Crystal record: Mn3Rh2Al3 (P-6m2)

This crystal was built from Mn3Ir2Al3 (P-6m2; itself made from IrAl3 by substitution) by replacing Ir by Rh.

How was it computed?
PBE: plane-wave DFT (VASP), gave the structure
SevenNet-0: machine-learned potential, relaxed for itself
r2SCAN: meta-GGA DFT (VASP), at the PBE geometry

Computing times, on virtual CPUs of a shared server
Method | k-points | One run
PBE (VASP) | 10×10×5 | 2.5 min on 4 CPUs
r2SCAN (VASP) | 10×10×5 | 2.2 min on 16 CPUs
SevenNet-0 | n/a | under 1 s on 1 CPU
One run is the wall time to compute the 8-atom cell from scratch, at fixed geometry with those k-points, plus any analysis of its bands, orbitals and charges, which differs between methods.

The density of states is a broadened average over interpolated bands, and can be 20% or more from the value at the Fermi level itself. The formation energy's elemental references include antiferromagnetic fcc Mn. The spins were started parallel, and another order may lie lower.

Where are the atoms?
data_Mn3Rh2Al3
_symmetry_space_group_name_H-M 'P-6m2'
_symmetry_Int_Tables_number 187
_cell_length_a 4.249
_cell_length_b 4.249
_cell_length_c 7.822
_cell_angle_alpha 90
_cell_angle_beta 90
_cell_angle_gamma 120
loop_
_atom_site_label
_atom_site_fract_x
_atom_site_fract_y
_atom_site_fract_z
Al1 0.3333 0.6667 0.5
Al2 0 0 0.1739
Mn1 0.3333 0.6667 0
Mn2 0.6667 0.3333 0.3323
Rh1 0.6667 0.3333 0
Rh2 0 0 0.5

What does the calculation predict?
Property | PBE | SevenNet-0 | r2SCAN
Formation energy (eV/atom) | −0.330 | −0.410 | n/a
Spin moment per atom (μB) | 1.33 | n/a | 1.50
Volume per atom (Å³) | 15.29 | 15.41 | n/a
Bulk modulus (GPa) | n/a | 138 | n/a
Density of states at E_F (states/eV per atom) | 0.71 | n/a | 0.26

It has no band gap in PBE, and the states at the Fermi level are mainly Mn d and Rh d.

What is known of its stability?
At 0 K, SevenNet-0 finds it unstable, with imaginary vibration at the zone centre (down to 80i cm⁻¹).